Relaxed structures from a DFT study of interstitial C in BaTiO3 (P4mm)

They can include metastable forms and reference structures, such as a clean host or a free molecule. Learned potentials proposed many of the starting structures, and made any amorphous part.

A periodic cell (12 Ba, 1 C, 36 O and 12 Ti atoms, charge +2), relaxed in DD-RSH-CAM:
61
Lattice="-3.972 -7.944 -4.1134 3.972 -7.944 4.1134 -7.944 3.972 4.1134" pbc="T T T"
Ba -3.994 -7.934 -4.088
Ti -6.172 -5.933 -2.089
O -2.009 -11.894 -1.964
Ti -2.085 -10.028 -2.044
O -7.964 -5.929 -2.016
O -4.021 -9.99 -1.94
O -5.96 -7.965 -1.941
O -3.5 -6.135 -1.79
O -2.138 -7.982 -1.598
C -2.367 -6.692 -1.213
Ba -0.089 -11.91 -0.05
Ba -7.97 -4.004 -0.043
Ba -3.957 -3.988 -0.03
Ba 0 -3.918 0.008
O -2.145 -6.322 0.083
O -6.005 -5.97 0.123
O -5.894 -2.009 0.085
O -1.945 -13.928 0.238
O -1.977 -10.032 0.157
Ba -4.193 -8.111 0.153
O -1.97 -1.943 0.199
O -9.981 -5.897 0.278
Ti -9.617 -1.525 1.603
Ti -5.907 -2.053 1.873
Ti -6.112 -10.076 1.995
Ti -2.044 -9.918 1.968
Ti -6.089 -6.018 1.95
O -2 -4.124 2.01
O -7.844 -1.887 1.985
Ti -2.016 -1.883 1.984
O -3.892 -9.995 2.094
O -7.951 -9.931 2.104
O 0.084 -9.919 2.079
O -6.008 -7.858 2.11
O 2.013 -7.905 2.11
O -3.952 -5.982 2.109
O 0.028 -5.99 2.086
O -7.961 -5.912 2.142
Ti -2.09 -5.944 2.092
O -5.964 -3.903 2.074
O -3.975 -1.979 2.107
O -5.937 0.096 2.077
O -1.897 -12.032 2.172
O -1.975 -8.038 2.15
Ba -3.93 -7.898 3.915
O -5.935 -9.95 3.971
Ba -4.025 -3.942 4.033
Ba 0.005 -7.962 4.061
O -2.015 -5.976 4.116
Ba -7.929 -3.987 4.103
Ba -0.06 -3.986 4.094
Ba -4.053 -0.019 4.105
O -5.953 -5.905 4.211
O -2.05 -2.047 4.244
O -5.987 -1.96 4.269
Ti -2.116 -6.018 5.993
Ti -6.027 -5.858 6.008
Ti -6.047 -2.025 6.045
O -5.873 -7.755 6.249
O -3.913 -5.907 6.183
O -2.001 -3.984 6.179

A periodic cell (12 Ba, 1 C, 36 O and 12 Ti atoms, charge +1, net moment 1 μB), relaxed in DD-RSH-CAM:
61
Lattice="-3.972 -7.944 -4.1134 3.972 -7.944 4.1134 -7.944 3.972 4.1134" pbc="T T T"
O -3.951 -5.968 -2.798
Ti -6.199 -5.999 -2.218
O -1.982 -11.924 -1.984
O -3.968 -9.912 -1.959
O -5.928 -7.889 -1.98
O -1.992 -7.906 -1.998
O -7.979 -5.976 -1.964
O -1.971 -4.07 -2.001
C -3.926 -6.001 -1.62
Ba -7.895 -4.018 -0.035
Ba -3.981 -8.057 0.139
Ba -3.927 -3.928 0.113
O -5.957 -9.928 0.215
O -1.959 -9.944 0.17
O -9.94 -5.96 0.177
O -6.012 -5.961 0.221
O -1.889 -5.962 0.233
O -5.908 -2.018 0.184
O -1.965 -2.011 0.202
Ti -9.655 -1.986 1.88
Ti -6.015 -10.002 2.031
Ti -1.999 -10.002 1.959
Ti -5.94 -5.98 1.971
Ti -1.979 -6.002 1.977
Ti -9.925 -5.917 1.956
Ti 1.922 -5.936 2.007
Ti -5.864 -2.016 1.973
Ti -1.936 -2.006 1.992
O -1.934 -11.988 2.117
O -5.957 -11.933 2.131
O -3.867 -9.972 2.109
O 0.056 -9.99 2.133
O -1.949 -7.964 2.142
O 1.998 -8.02 2.122
O -3.944 -5.958 2.125
O 0.03 -5.97 2.133
O -7.97 -5.926 2.136
O -3.949 -1.975 2.149
O -5.936 -0.007 2.138
O -7.896 -9.951 2.204
O -5.938 -7.924 2.152
O -5.913 -3.95 2.162
O -1.967 -3.934 2.163
O -7.868 -2.004 2.154
Ba -3.932 -7.943 4.042
Ba -7.951 -7.837 3.969
Ba -0.012 -8.001 4.05
Ba -7.931 -3.977 4.119
Ba -3.976 -3.975 4.109
Ba -0.04 -3.958 4.081
Ba -7.924 -0.02 4.123
Ba -3.968 -0.029 4.137
O -5.724 -9.954 4.178
O 1.803 -5.987 4.202
O -5.956 -5.982 4.267
O -1.974 -5.982 4.274
O -5.934 -1.995 4.325
Ti -6.008 -5.977 6.045
Ti -2.054 -6.031 6.053
O -3.945 -6.019 6.219
Ba -3.993 -4.116 8.089

A periodic cell (12 Ba, 1 C, 36 O and 12 Ti atoms), relaxed in DD-RSH-CAM:
61
Lattice="-3.972 -7.944 -4.1134 3.972 -7.944 4.1134 -7.944 3.972 4.1134" pbc="T T T"
O -3.972 -5.975 -2.831
Ti -6.041 -5.997 -2.221
O -1.979 -11.923 -1.988
O -3.958 -9.931 -1.959
O -5.9 -7.906 -2
O -2.015 -7.924 -2.031
O -7.938 -5.98 -1.978
O -2 -4.057 -2.033
C -3.924 -5.992 -1.609
Ba -7.9 -4.014 -0.04
Ba -3.986 -8.042 0.127
Ba -3.941 -3.934 0.111
O -5.942 -9.921 0.209
O -1.951 -9.925 0.165
O -9.935 -5.972 0.164
O -5.917 -2.021 0.198
O -1.965 -2.031 0.212
O -6.034 -5.954 0.25
O -1.892 -5.961 0.265
Ti -9.802 -1.988 1.86
Ti -1.986 -9.979 1.958
Ti -5.945 -5.979 1.992
Ti -1.976 -5.997 2
Ti -9.933 -5.922 1.95
Ti 1.913 -5.929 2.043
Ti -5.924 -2.019 1.99
Ti -1.949 -2.021 2.011
O -1.907 -11.968 2.097
O -5.947 -11.943 2.125
Ti -6.014 -9.995 2.06
O -3.85 -9.969 2.1
O 0.057 -9.973 2.139
O 2.001 -8.023 2.122
O -3.954 -5.958 2.144
O 0.021 -5.97 2.134
O -7.983 -5.923 2.148
O -7.908 -2.004 2.14
O -5.931 -0.012 2.148
O -7.889 -9.953 2.184
O -1.947 -7.964 2.16
O -5.939 -7.923 2.154
O -5.924 -3.948 2.176
O -1.968 -3.946 2.186
O -3.942 -1.98 2.159
Ba -7.954 -7.837 3.971
O -5.734 -9.957 4.097
Ba -3.939 -7.958 4.075
Ba 0.012 -7.992 4.088
O 1.81 -5.987 4.123
Ba -7.942 -3.953 4.109
Ba -3.973 -3.964 4.125
Ba -0.019 -3.968 4.112
Ba -7.935 -0.033 4.105
Ba -3.956 -0.027 4.121
O -5.964 -5.974 4.261
O -1.96 -5.99 4.282
O -5.945 -1.994 4.327
Ti -5.996 -5.969 6.043
Ti -1.989 -6.026 6.064
O -3.948 -6.024 6.218
Ba -3.992 -4.128 8.084

A periodic cell (12 Ba, 1 C, 36 O and 12 Ti atoms, charge -1, net moment 1 μB), relaxed in DD-RSH-CAM:
61
Lattice="-3.972 -7.944 -4.1134 3.972 -7.944 4.1134 -7.944 3.972 4.1134" pbc="T T T"
Ti -5.977 -5.992 -2.165
O -3.94 -9.957 -2.022
O -5.948 -7.919 -1.966
O -7.905 -5.974 -1.997
O -3.946 -5.972 -1.984
Ti -2.012 -5.969 -2.046
O -1.97 -8.07 -1.928
O -1.982 -3.795 -1.646
Ba -0.163 -11.866 -0.1
Ba -3.99 -7.982 -0.041
Ba -7.915 -4.019 -0.037
Ba -4.01 -3.954 -0.007
O -1.976 -9.956 0.134
O -9.914 -5.951 0.115
O -5.937 -5.973 0.148
O -1.973 -6.021 0.106
O -1.977 -13.92 0.156
O -5.97 -2.003 0.151
O -2.005 -1.896 0.21
Ti -2.038 -9.955 1.93
Ti -5.999 -9.921 1.907
Ti -5.987 -5.975 1.937
Ti -1.976 -5.979 1.905
Ti -9.983 -5.923 1.925
O -3.916 -9.944 2.025
O -5.939 -8.013 2.035
Ti -6.016 -1.96 1.957
Ti -2.046 -2.011 2.004
O -1.966 -11.917 2.111
O 0.006 -9.912 2.115
O -1.965 -7.95 2.092
O 1.985 -7.903 2.112
O -7.893 -6.01 2.091
O -3.936 -5.983 2.094
O -0.012 -5.97 2.073
O -5.952 -4.032 2.121
O -1.988 -3.998 2.066
O 1.976 -4.019 2.081
O -7.933 -2.008 2.124
O -3.964 -2.01 2.123
O -5.944 -0.059 2.101
Ba -3.83 -7.862 4.03
Ba -0.015 -3.995 4.043
C -5.952 -10.14 4.076
Ba 3.917 -7.989 4.06
Ba -0.002 -7.949 4.071
Ba -7.927 -4.031 4.077
Ba -4.003 -4.012 4.064
O -1.972 -2.033 4.123
Ba -7.926 0.035 4.099
Ba -3.997 -0.002 4.067
O -1.945 -5.972 4.24
O -5.987 -2.015 4.202
O -5.954 -6.031 4.289
O -5.959 -8.954 4.596
Ti -5.962 -2.02 6
Ti -6.02 -6.025 6.098
Ti -2.012 -5.895 6.053
O -1.952 -4.028 6.125
O -3.984 -2.008 6.103
O -3.9 -5.951 6.216

A periodic cell (12 Ba, 1 C, 36 O and 12 Ti atoms, charge -2), relaxed in DD-RSH-CAM:
61
Lattice="-3.972 -7.944 -4.1134 3.972 -7.944 4.1134 -7.944 3.972 4.1134" pbc="T T T"
C -3.868 -5.973 -2.26
Ti -5.966 -5.963 -2.156
O -3.965 -9.949 -2.014
O -4.468 -5.969 -1.082
Ba -7.916 -3.966 -0.06
Ba -3.917 -8.088 0.019
O -1.949 -5.975 0.047
Ba -3.924 -3.84 0.024
O -5.924 -9.959 0.119
O -1.978 -9.975 0.128
O -9.878 -5.98 0.113
O -5.91 -1.999 0.122
O -1.94 -1.981 0.123
O -6.305 -5.99 0.238
Ti -1.954 -5.945 1.846
Ti -1.907 -9.968 1.931
Ti -5.959 -5.968 1.948
Ti -9.857 -5.923 1.93
Ti -9.89 -1.999 1.862
Ti -1.954 -1.933 1.932
Ti -5.891 -9.953 1.952
O -3.997 -6 2.014
O -0.061 -5.999 2.023
Ti -5.974 -1.985 2.005
O -5.942 -11.934 2.078
O -2.012 -11.929 2.056
O -3.977 -9.965 2.082
O -0.014 -9.962 2.073
O -5.944 -8.006 2.099
O -1.992 -7.992 2.06
O -9.806 -4.078 2.08
O -5.926 -4.008 2.096
O -1.982 -4.035 2.052
O -7.801 -1.995 2.09
O -3.884 -2.003 2.102
O -5.925 0.001 2.078
O -1.995 -0.028 2.053
O -7.973 -6.018 2.214
Ba -7.931 -7.967 4.018
Ba -3.917 -7.964 4.018
Ba 0.01 -7.948 4.018
O 1.91 -5.988 3.993
Ba -3.949 -3.966 4.046
Ba 0.02 -4.006 4.011
O -5.873 -9.953 4.143
Ba -7.883 -3.973 4.079
Ba -3.982 -0.058 4.089
Ba -7.878 -0.005 4.076
O -5.918 -5.977 4.201
O -2.005 -5.977 4.207
O -5.928 -2.01 4.156
Ti -5.858 -6.014 6.005
Ti -1.932 -5.969 6.004
O -0.051 -5.97 6.104
O -5.826 -7.855 6.188
O -3.945 -5.941 6.175
O -5.954 -3.996 6.164
Ti -5.9 -2.008 6.157
O -3.974 -2.025 6.176
O -5.959 -0.063 6.166
Ba -3.948 -4.006 8.127

A periodic cell (12 Ba, 1 C, 36 O and 12 Ti atoms, charge +3, net moment 1 μB), relaxed in DD-RSH-CAM:
61
Lattice="-3.972 -7.944 -4.1134 3.972 -7.944 4.1134 -7.944 3.972 4.1134" pbc="T T T"
Ti -6.157 -5.809 -2.294
O -4.331 -6.751 -2.053
O -2.056 -11.852 -1.976
O -4.336 -9.144 -2.038
O -2.083 -4.184 -1.987
C -4.916 -7.945 -1.799
Ba -3.957 -4.073 -0.081
Ba -7.919 -3.965 -0.087
Ba -3.996 -11.808 -0.036
Ba -7.925 -7.909 -0.006
O -2.033 -13.838 0.057
O -5.967 -9.909 0.142
O -2.021 -2.085 0.077
O -5.914 -2.023 0.101
O -1.948 -9.936 0.153
O -5.943 -5.957 0.172
O -1.93 -5.968 0.192
O -9.91 -5.924 0.246
Ba -3.784 -7.92 0.385
Ti -2.171 -2.153 1.846
Ti -5.916 -9.88 1.912
Ti -5.849 -5.886 1.944
Ti -5.913 -1.963 1.87
Ti -1.883 -9.921 1.952
Ti -1.839 -5.964 1.983
Ti -9.668 -5.844 2.014
Ti -9.687 -2.04 1.952
O -2.237 -0.001 2.003
O -3.985 -13.846 2.05
O -1.888 -11.977 2.081
O -3.927 -9.978 2.109
O 0.009 -9.979 2.102
O -7.962 -9.873 2.112
O 2.007 -8.057 2.098
O -5.906 -7.99 2.135
O -7.892 -5.994 2.14
O -3.959 -5.911 2.136
O 0.005 -5.941 2.128
O -5.95 -3.971 2.115
O -1.87 -3.921 2.102
O -3.982 -2.063 2.065
O -7.874 -1.964 2.078
O -5.887 -0.027 2.053
O -1.892 -7.962 2.165
O -9.759 -3.985 2.214
Ba 0.014 -7.944 4
Ba -7.868 0.015 4.022
Ba -7.84 -7.95 4.075
Ba -3.96 -7.936 4.072
Ba -3.999 -3.95 4.104
Ba -7.822 -3.936 4.127
O -1.97 -5.947 4.182
O -5.936 -10.016 4.292
O -5.942 -6 4.276
O -5.943 -1.93 4.306
Ti -2.019 -5.948 5.955
Ti -5.959 -5.913 6.065
Ti -5.903 -1.805 6.091
O -3.931 -6.046 6.186
O -1.986 -4.019 6.153
Ba -3.878 -3.985 7.937

A periodic cell (12 Ba, 36 O and 12 Ti atoms), relaxed in DD-RSH-CAM:
60
Lattice="-3.972 -7.944 -4.1134 3.972 -7.944 4.1134 -7.944 3.972 4.1134" pbc="T T T"
Ti -5.961 -5.932 -2.169
O -2.001 -11.941 -2
O -3.975 -9.933 -1.996
O -5.955 -7.945 -1.993
O -1.986 -7.944 -1.993
O -7.959 -5.963 -1.998
O -3.964 -5.958 -1.996
O -1.99 -3.98 -1.987
Ba -3.964 -7.943 -0.037
Ba -7.943 -3.966 -0.029
Ba -3.974 -3.958 -0.027
O -1.989 -5.962 0.145
O -1.993 -13.902 0.165
O -5.957 -9.936 0.152
O -1.991 -9.937 0.154
O -9.932 -5.955 0.151
O -5.96 -5.96 0.155
O -5.96 -1.986 0.166
O -1.99 -1.983 0.152
Ti -5.905 -9.92 1.937
Ti -1.936 -9.904 1.94
Ti -9.917 -5.938 1.942
Ti -5.919 -5.942 1.943
Ti -1.941 -5.928 1.936
Ti -2.003 -1.954 1.943
Ti -9.965 -1.97 1.954
Ti -5.997 -1.967 1.951
O -5.973 -11.934 2.124
O -1.998 -11.942 2.125
O -4.015 -9.947 2.12
O -0.042 -9.944 2.118
O -5.976 -7.967 2.122
O -2.006 -7.977 2.118
O 1.967 -7.961 2.119
O -7.976 -5.962 2.118
O -4.007 -5.971 2.117
O -0.044 -5.976 2.112
O -5.959 -3.986 2.123
O -1.991 -4.005 2.113
O -7.915 -1.984 2.121
O -3.94 -1.987 2.121
O -5.956 0 2.126
Ba -7.941 -7.933 4.063
Ba -3.97 -7.942 4.069
Ba -0.002 -7.943 4.07
Ba -7.934 -3.97 4.074
Ba -3.959 -3.965 4.067
Ba 0.009 -3.96 4.059
Ba -7.938 0.014 4.085
Ba -3.961 0.006 4.084
O -5.962 -9.929 4.282
O -5.963 -5.963 4.271
O -1.99 -5.962 4.276
O -5.955 -1.991 4.254
Ti -5.908 -1.974 6.046
Ti -5.91 -5.948 6.057
Ti -1.952 -5.946 6.06
O -4.004 -5.966 6.226
O -4.015 -2.001 6.229
Ba -3.972 -3.972 8.189

A periodic cell (12 Ba, 1 C, 36 O and 12 Ti atoms, charge -1, atomic moments summing to 0.7 μB), relaxed in r2SCAN:
61
Lattice="-3.972 -7.944 -4.1134 3.972 -7.944 4.1134 -7.944 3.972 4.1134" pbc="T T T"
Ti -5.929 -5.979 -2.157
O -4.012 -5.958 -2.085
O -1.979 -11.895 -2.018
O -3.987 -9.927 -2.029
O -5.981 -7.936 -2.004
C -2.243 -5.955 -0.054
Ba -3.97 -11.889 0
Ba -4.031 -8.005 -0.034
Ba -7.95 -3.979 -0.04
Ba -4.039 -3.929 -0.025
O -1.94 -13.897 0.128
O -5.977 -9.945 0.096
O -1.992 -9.918 0.099
O -5.956 -5.954 0.084
O -9.91 -5.936 0.076
O -5.98 -1.964 0.116
O -2.007 -1.994 0.12
O -1.036 -5.96 0.441
Ti -9.907 -5.958 1.945
Ti -9.943 -2.014 1.945
Ti -6.026 -9.955 2.008
Ti -2.021 -9.935 1.957
Ti -5.917 -6 1.952
Ti 1.903 -5.974 1.988
O -9.931 -3.995 2.045
O -7.983 -1.979 2.045
Ti -5.995 -2.004 1.976
Ti -2.003 -2.02 1.986
O -5.958 -11.917 2.087
O -2 -11.889 2.108
O 1.987 -11.886 2.06
O -7.934 -9.93 2.084
O -3.958 -9.915 2.091
O -0.004 -9.924 2.102
O -5.974 -7.933 2.076
O -1.993 -7.925 2.115
O 1.994 -7.948 2.104
O -7.968 -5.967 2.081
Ti -1.997 -5.974 2.089
O -2 -3.965 2.112
O -5.987 -3.944 2.095
O -4 -1.989 2.113
O -5.969 0.019 2.102
O -3.996 1.992 2.075
O -4.067 -5.951 2.181
O 0.122 -5.954 2.428
O -5.993 -9.929 4.092
Ba -7.961 -7.958 4.072
Ba -4 -7.964 4.092
Ba 0.004 -7.973 4.121
Ba -7.863 -4.139 4.059
Ba -4.011 -3.956 4.109
Ba -3.985 -0.013 4.093
Ba -7.865 0.162 4.061
O -5.965 -5.978 4.218
O -2.037 -5.952 4.204
O -6.026 -1.977 4.225
Ti -5.97 -5.995 6.077
Ti -1.973 -5.957 6.06
O -3.973 -5.94 6.208
Ba -3.995 -3.974 8.186

A periodic cell (12 Ba, 1 C, 36 O and 12 Ti atoms, charge -1, atomic moments summing to 0.7 μB), relaxed in r2SCAN:
61
Lattice="-3.972 -7.944 -4.1134 3.972 -7.944 4.1134 -7.944 3.972 4.1134" pbc="T T T"
O -1.99 -11.876 -2.059
O -3.983 -9.885 -2.008
O -5.952 -7.919 -2.008
O -1.953 -7.925 -2.004
Ti -5.956 -5.967 -2.017
O -1.95 -3.961 -2.016
O -3.876 -5.946 -1.925
O -8.076 -5.943 -1.685
C -1.739 -13.896 -0.052
Ba -3.947 -7.939 -0.012
Ba -3.95 -3.967 -0.016
Ba -7.946 -3.943 0.009
O -5.959 -9.882 0.097
O -1.978 -9.935 0.091
O -5.895 -5.954 0.106
O -9.99 -5.947 0.128
O -1.952 -5.949 0.132
O -5.976 -2.027 0.106
O -1.969 -1.973 0.097
Ti -2.01 -9.971 1.951
O -7.899 -9.912 2.019
Ti -6.001 -9.935 1.977
Ti -9.916 -5.99 1.958
Ti -5.928 -5.965 1.971
Ti -1.953 -5.973 1.973
Ti -9.961 -2.002 1.968
Ti -5.977 -2.01 2.016
Ti -1.986 -1.97 1.953
O -5.959 -11.869 2.095
O -1.98 -11.915 2.099
O 0.012 -9.96 2.07
O -3.935 -9.916 2.086
O -5.927 -7.919 2.113
O -1.966 -7.934 2.099
O -7.923 -5.956 2.084
O -3.935 -5.956 2.115
O 0.038 -5.953 2.05
O -5.935 -3.995 2.104
O -1.973 -3.951 2.099
O -7.919 -1.991 2.111
O -3.951 -1.986 2.077
O -5.967 -0.004 2.082
Ba -0.086 -8.121 4.045
Ba -3.949 -7.96 4.094
Ba -7.882 -7.897 4.097
Ba -7.936 -3.987 4.082
Ba -3.947 -3.986 4.074
Ba -0.095 -3.817 4.052
O -5.919 -1.991 4.102
Ba -7.936 -0.001 4.08
Ba -3.974 -0.014 4.097
Ba -7.89 3.926 4.093
O -5.957 -9.917 4.201
O -5.92 -5.963 4.186
O -1.927 -5.953 4.23
O 1.028 -5.966 4.558
Ti -5.917 -5.962 6.057
Ti -1.919 -5.981 6.097
Ti -5.962 -2.012 6.053
O -3.981 -5.948 6.21
O -5.954 -3.985 6.15
